Relaxed structures: BiSbSTe2

In BiSbSTe2, every Bi atom was replaced by As or In. Each began in the structure of BiSbSTe2, and the atoms and the lattice relaxed within its symmetry.

BiSbSTe2 (Cm), unstable to distortion according to a learned potential, relaxed in PBEsol (VASP):
{"group": "Cm", "cell": {"a": 18.811, "b": 4.198, "c": 7.543, "beta": 97.61}, "sites": [["Bi", "2a", 0.2839, 0.5, 0.5828], ["Bi", "2a", 0.3893, 0.5, 0.3036], ["S", "2a", 0.0735, 0.5, 0.2322], ["S", "2a", 0.216, 0.5, 0.9288], ["Sb", "2a", 0.2885, 0, 0.0577], ["Sb", "2a", 0.399, 0, 0.806], ["Te", "2a", 0.1, 0, 0.7102], ["Te", "2a", 0.1852, 0, 0.4049], ["Te", "2a", 0.4933, 0.5, 0.9803], ["Te", "2a", 0.4964, 0, 0.4685]]}

AsSbSTe2 (Cm), relaxed in PBEsol (VASP):
{"group": "Cm", "cell": {"a": 17.981, "b": 4.037, "c": 7.383, "beta": 98.04}, "sites": [["As", "2a", 0.2967, 0.5, 0.5429], ["As", "2a", 0.3874, 0.5, 0.3097], ["S", "2a", 0.0778, 0.5, 0.2445], ["S", "2a", 0.2125, 0.5, 0.9423], ["Sb", "2a", 0.2915, 0, 0.0785], ["Sb", "2a", 0.3862, 0, 0.7886], ["Te", "2a", 0.0998, 0, 0.7144], ["Te", "2a", 0.1956, 0, 0.4126], ["Te", "2a", 0.4861, 0.5, 0.9729], ["Te", "2a", 0.4912, 0, 0.4686]]}

InSbSTe2 (Cm), held on the lattice of BiSbSTe2, relaxed in PBEsol (VASP):
{"group": "Cm", "cell": {"a": 18.809, "b": 4.196, "c": 7.546, "beta": 97.6}, "sites": [["In", "2a", 0.2848, 0.5, 0.5961], ["In", "2a", 0.3899, 0.5, 0.3002], ["S", "2a", 0.0628, 0.5, 0.2181], ["S", "2a", 0.214, 0.5, 0.9046], ["Sb", "2a", 0.2916, 0, 0.057], ["Sb", "2a", 0.3946, 0, 0.8041], ["Te", "2a", 0.1151, 0, 0.7162], ["Te", "2a", 0.1909, 0, 0.4205], ["Te", "2a", 0.4872, 0.5, 0.9937], ["Te", "2a", 0.4941, 0, 0.4645]]}
